Relaxed structures: Ba2SrCa

One point defect at a time was put into Ba2SrCa: Ba-on-Ca antisite; Ba-on-Sr antisite; Ba interstitial. The perfect cell has 32 atoms. Its lattice was held, and the atoms relaxed.

A neutral Ba-on-Ca antisite in Ba2SrCa (P4mm), 32-atom cell, relaxed in r2SCAN:
{"group": "I4mm", "cell": {"a": 14.069, "c": 18.481}, "sites": [["Ba", "2a", 0, 0, 0.1351], ["Ba", "2a", 0, 0, 0.3834], ["Ba", "2a", 0, 0, 0.641], ["Ba", "4b", 0, 0.5, 0.1379], ["Ba", "8c", 0.2496, 0.2496, 0.6379], ["Ba", "8d", 0, 0.2503, 0.0004], ["Ba", "8d", 0, 0.2547, 0.5039], ["Ca", "2a", 0, 0, 0.8807], ["Ca", "4b", 0, 0.5, 0.3812], ["Ca", "8c", 0.2486, 0.2486, 0.3807], ["Sr", "8d", 0, 0.251, 0.7685], ["Sr", "8d", 0, 0.2548, 0.2652]]}

A neutral Ba-on-Ca antisite in Ba2SrCa (P4mm), 32-atom cell, relaxed in PBEsol:
{"group": "I4mm", "cell": {"a": 13.502, "c": 18.195}, "sites": [["Ba", "2a", 0, 0, 0.1357], ["Ba", "2a", 0, 0, 0.384], ["Ba", "2a", 0, 0, 0.6391], ["Ba", "4b", 0, 0.5, 0.1375], ["Ba", "8c", 0.2498, 0.2498, 0.6374], ["Ba", "8d", 0, 0.2501, 0.001], ["Ba", "8d", 0, 0.2539, 0.504], ["Ca", "2a", 0, 0, 0.8809], ["Ca", "4b", 0, 0.5, 0.3814], ["Ca", "8c", 0.2488, 0.2488, 0.3812], ["Sr", "8d", 0, 0.2507, 0.7678], ["Sr", "8d", 0, 0.2533, 0.2654]]}

A neutral Ba-on-Sr antisite in Ba2SrCa (P4mm), 32-atom cell, relaxed in r2SCAN:
{"group": "I4mm", "cell": {"a": 14.069, "c": 18.481}, "sites": [["Ba", "2a", 0, 0, 0.2665], ["Ba", "2a", 0, 0, 0.5019], ["Ba", "2a", 0, 0, 0.9996], ["Ba", "4b", 0, 0.5, 0.0009], ["Ba", "8c", 0.2498, 0.2498, 0.0011], ["Ba", "8d", 0, 0.2503, 0.6386], ["Ba", "8d", 0, 0.2518, 0.1373], ["Ca", "8d", 0, 0.2506, 0.8806], ["Ca", "8d", 0, 0.2521, 0.3818], ["Sr", "2a", 0, 0, 0.768], ["Sr", "4b", 0, 0.5, 0.268], ["Sr", "8c", 0.2498, 0.2498, 0.2684]]}

A neutral Ba-on-Sr antisite in Ba2SrCa (P4mm), 32-atom cell, relaxed in PBEsol:
{"group": "I4mm", "cell": {"a": 13.502, "c": 18.195}, "sites": [["Ba", "2a", 0, 0, 0.0011], ["Ba", "2a", 0, 0, 0.2652], ["Ba", "2a", 0, 0, 0.5027], ["Ba", "4b", 0, 0.5, 0.0016], ["Ba", "8c", 0.2499, 0.2499, 0.0019], ["Ba", "8d", 0, 0.2502, 0.6379], ["Ba", "8d", 0, 0.2513, 0.1368], ["Ca", "8d", 0, 0.2502, 0.8812], ["Ca", "8d", 0, 0.2508, 0.382], ["Sr", "2a", 0, 0, 0.7677], ["Sr", "4b", 0, 0.5, 0.2675], ["Sr", "8c", 0.2497, 0.2497, 0.2676]]}

A neutral Ba interstitial in Ba2SrCa (P4mm), 32-atom cell, relaxed in r2SCAN:
33
Lattice="0 -9.9484 9.2407 9.9484 0 -9.2407 0 9.9484 9.2407" pbc="T T T"
Sr 9.705 4.731 -4.524
Sr 9.888 -0.026 -4.386
Ca 6.848 1.873 -2.699
Ca 7.393 -2.513 -2.345
Ba 8.983 4.009 -0.814
Ba 4.749 -0.225 -0.119
Ba 9.831 -0.091 -0.13
Ba 9.877 -5.045 -0.042
Ba 7.278 -7.644 2.399
Ba 7.397 -2.476 2.526
Ba 2.498 2.423 2.526
Ba 7.393 2.418 2.538
Ba 7.39 7.362 2.464
Ba 2.957 -2.017 3.103
Sr 4.578 9.552 4.712
Sr 0.019 -4.955 4.925
Sr 4.948 -5.035 4.854
Sr 9.888 -0.044 4.884
Sr 4.93 4.914 4.884
Sr 5.164 0.19 5.159
Ca 2.152 7.126 6.817
Ca 2.461 -7.53 6.896
Ca 2.462 -2.512 7.033
Ca 7.495 -2.541 7.01
Ca 2.433 2.521 7.01
Ca 7.497 2.523 7.049
Ba 4.884 -5.091 9.111
Ba 4.862 -0.112 9.22
Ba 4.936 4.985 9.187
Ba 1.006 5.98 10.268
Ba 2.283 -2.691 11.637
Ba 2.387 2.416 11.705
Ba 0.011 -0.038 18.428

A neutral Ba interstitial in Ba2SrCa (P4mm), 32-atom cell, relaxed in PBEsol:
33
Lattice="0 -9.5475 9.0977 9.5475 0 -9.0977 0 9.5475 9.0977" pbc="T T T"
Sr 9.319 4.545 -4.438
Sr 9.484 -0.044 -4.338
Ca 6.584 1.81 -2.672
Ca 7.065 -2.432 -2.313
Ba 8.61 3.837 -0.765
Ba 4.586 -0.188 -0.099
Ba 9.399 -0.114 -0.142
Ba 4.753 -4.751 0.001
Ba 9.481 -4.84 -0.022
Ba 0.023 -0.021 0.001
Ba 6.974 -7.347 2.357
Ba 7.06 7.036 2.382
Ba 7.105 -2.364 2.49
Ba 2.41 2.332 2.49
Ba 7.106 2.332 2.484
Ba 2.866 -1.908 3.003
Sr 4.409 9.183 4.61
Sr 4.729 -4.837 4.759
Sr 0.031 -4.742 4.822
Sr 9.482 -0.054 4.811
Sr 4.72 4.708 4.811
Sr 4.968 0.194 5.079
Ca 2.342 -7.256 6.785
Ca 2.104 6.878 6.751
Ca 2.377 -2.396 6.903
Ca 7.189 -2.446 6.931
Ca 2.328 2.415 6.931
Ca 7.205 2.432 6.967
Ba 4.659 -4.922 8.956
Ba 4.669 -0.105 9.086
Ba 0.972 5.746 10.107
Ba 2.195 -2.579 11.444
Ba 2.262 2.286 11.479
